Relaxed structures: CdHgS2

In CdHgS2, one S atom in 16 (site 2 of 2) was replaced by As, Sb or Te. All runs used one cell of 32 atoms, in which the atoms and the lattice relaxed.

As substituting for S (site 2 of 2) in CdHgS2 (Pmc21), 1 in 16, relaxed in r2SCAN:
32
Lattice="0 7.2423 6.8478 0 -7.2619 6.8686 8.3203 -0.0098 6.8582" pbc="T T T"
Hg 0 2.374 3.25
Cd 2.096 -1.177 3.437
S 0 -2.334 4.279
S 2.067 1.197 4.364
Hg 4.1 -2.429 6.839
Cd 6.143 1.111 6.753
Hg 0 -2.533 6.937
Cd 2.057 1.249 6.905
Hg 0 4.861 6.857
As 0 -4.958 7.61
S 2.066 -1.158 7.722
S 6.195 -1.228 7.735
S 4.179 2.415 7.705
S 2.126 6.024 7.724
S 0 2.451 7.759
Hg 4.098 -4.854 10.298
Cd 2.045 -1.256 10.273
Cd 6.225 -1.187 10.296
Hg 4.222 2.398 10.288
Hg 0 2.498 10.362
S 6.22 -6.083 11.088
S 4.154 -2.42 11.125
S 2.1 1.169 11.078
S 4.166 4.832 11.115
S 0 -2.454 11.171
S 6.253 1.188 11.222
Cd 2.177 1.102 13.611
Hg 4.22 -2.439 13.697
Cd 6.263 1.239 13.764
S 6.254 -1.168 14.58
S 4.142 2.405 14.563
Cd 6.275 -1.266 17.131

As substituting for S (site 2 of 2) in CdHgS2 (Pmc21), 1 in 16, relaxed in PBEsol:
32
Lattice="0 7.1728 6.7853 0 -7.1876 6.801 8.255 -0.0074 6.7931" pbc="T T T"
Hg 0 2.372 3.255
Cd 2.081 -1.165 3.402
S 0 -2.321 4.224
S 2.051 1.189 4.315
Cd 6.107 1.116 6.703
Hg 0 -2.481 6.833
Hg 4.075 -2.403 6.775
Cd 2.045 1.23 6.835
Hg 0 4.817 6.809
As 0 -4.892 7.55
S 2.051 -1.154 7.646
S 4.14 2.391 7.632
S 6.147 -1.214 7.659
S 0 2.421 7.68
S 2.108 5.966 7.651
Hg 4.074 -4.804 10.194
Cd 2.032 -1.239 10.175
Cd 6.174 -1.172 10.196
Hg 4.181 2.376 10.186
Hg 0 2.448 10.254
S 6.17 -6.019 10.987
S 4.122 -2.394 11.02
S 2.085 1.161 10.979
S 4.133 4.786 11.012
S 0 -2.418 11.072
S 6.204 1.182 11.109
Cd 2.148 1.108 13.496
Hg 4.18 -2.41 13.569
Cd 6.21 1.223 13.628
S 6.204 -1.161 14.439
S 4.115 2.383 14.425
Cd 6.223 -1.247 16.968

Sb substituting for S (site 2 of 2) in CdHgS2 (Pmc21), 1 in 16, relaxed in r2SCAN:
32
Lattice="0 7.2846 6.8838 0 -7.2951 6.8949 8.3452 -0.0052 6.8893" pbc="T T T"
Hg 0 2.419 3.413
Cd 2.115 -1.16 3.45
S 0 -2.315 4.257
S 2.097 1.196 4.431
Cd 6.042 1.01 6.699
Hg 4.072 -2.461 6.841
Hg 0 -2.448 6.925
Hg 0 4.92 6.935
Cd 2.066 1.285 6.977
Sb 0 -5.011 7.649
S 4.214 2.432 7.744
S 6.176 -1.271 7.774
S 2.089 -1.131 7.758
S 0 2.486 7.809
S 2.169 6.018 7.769
Hg 4.083 -4.862 10.339
Cd 2.047 -1.264 10.306
Cd 6.23 -1.166 10.34
Hg 4.263 2.428 10.334
Hg 0 2.541 10.425
S 6.228 -6.108 11.085
S 2.118 1.182 11.08
S 4.164 -2.425 11.164
S 4.181 4.865 11.159
S 0 -2.419 11.265
S 6.248 1.191 11.32
Cd 2.303 1.004 13.588
Hg 4.273 -2.466 13.731
Cd 6.28 1.28 13.867
S 6.256 -1.136 14.647
S 4.131 2.427 14.634
Cd 6.298 -1.269 17.196

Sb substituting for S (site 2 of 2) in CdHgS2 (Pmc21), 1 in 16, relaxed in PBEsol:
32
Lattice="0 7.2069 6.8238 0 -7.2136 6.8309 8.2838 -0.0033 6.8273" pbc="T T T"
Cd 2.103 -1.149 3.416
Hg 0 2.398 3.406
S 0 -2.303 4.2
S 2.079 1.185 4.386
Cd 6.015 1.03 6.653
Hg 0 -2.378 6.811
Hg 4.064 -2.425 6.786
Cd 2.053 1.261 6.91
Hg 0 4.86 6.884
Sb 0 -4.929 7.585
S 6.14 -1.246 7.702
S 2.076 -1.134 7.688
S 0 2.45 7.74
S 4.169 2.407 7.676
S 2.144 5.964 7.698
Hg 4.059 -4.81 10.239
Cd 2.034 -1.253 10.217
Cd 6.181 -1.153 10.243
Hg 4.225 2.401 10.235
Hg 0 2.477 10.33
S 6.177 -6.042 10.987
S 2.107 1.168 10.983
S 4.134 -2.398 11.067
S 4.149 4.812 11.063
S 0 -2.39 11.17
S 6.205 1.182 11.213
Cd 2.268 1.027 13.48
Hg 4.22 -2.429 13.614
Cd 6.231 1.258 13.738
S 6.208 -1.137 14.516
S 4.114 2.404 14.504
Cd 6.25 -1.256 17.044

Te substituting for S (site 2 of 2) in CdHgS2 (Pmc21), 1 in 16, relaxed in r2SCAN:
32
Lattice="0 7.2697 6.8608 0 -7.2661 6.857 8.4209 0.0018 6.8589" pbc="T T T"
Cd 2.131 -1.188 3.407
Hg 0 2.434 3.605
S 0 -2.356 4.192
S 2.123 1.181 4.365
Cd 6.131 1.09 6.746
Hg 4.137 -2.456 6.815
Hg 0 -2.263 6.765
Cd 2.077 1.26 6.921
Hg 0 4.913 6.937
Te 0 -4.884 7.681
S 6.246 -1.251 7.714
S 2.117 -1.155 7.719
S 4.191 2.415 7.701
S 0 2.454 7.743
S 2.175 6.017 7.716
Hg 4.152 -4.843 10.273
Cd 2.089 -1.244 10.273
Cd 6.29 -1.186 10.266
Hg 4.269 2.425 10.275
Hg 0 2.435 10.356
S 6.283 -6.082 11.07
S 4.208 -2.41 11.104
S 2.138 1.186 11.072
S 4.213 4.858 11.106
S 0 -2.372 11.2
S 6.297 1.182 11.224
Cd 2.29 1.092 13.605
Hg 4.284 -2.455 13.674
Cd 6.344 1.262 13.78
S 6.303 -1.154 14.578
S 4.23 2.416 14.559
Cd 6.332 -1.243 17.132

Te substituting for S (site 2 of 2) in CdHgS2 (Pmc21), 1 in 16, relaxed in PBEsol:
32
Lattice="0 7.2041 6.798 0 -7.2011 6.7947 8.3422 0.0015 6.7963" pbc="T T T"
Cd 2.111 -1.177 3.378
Hg 0 2.404 3.574
S 0 -2.338 4.156
S 2.105 1.172 4.324
Hg 0 -2.232 6.703
Cd 6.075 1.082 6.687
Hg 4.108 -2.428 6.754
Cd 2.06 1.247 6.858
Hg 0 4.862 6.864
Te 0 -4.836 7.609
S 6.193 -1.24 7.644
S 2.1 -1.147 7.647
S 4.153 2.396 7.631
S 2.149 5.963 7.646
S 0 2.432 7.675
Hg 4.121 -4.802 10.179
Cd 2.07 -1.234 10.179
Cd 6.232 -1.175 10.174
Hg 4.222 2.401 10.181
Hg 0 2.411 10.261
S 6.225 -6.029 10.97
S 4.169 -2.391 11.004
S 2.117 1.174 10.971
S 4.173 4.812 11.005
S 0 -2.356 11.094
S 6.237 1.174 11.12
Cd 2.267 1.083 13.483
Hg 4.234 -2.427 13.55
Cd 6.282 1.248 13.654
S 6.243 -1.146 14.443
S 4.189 2.398 14.427
Cd 6.272 -1.233 16.975
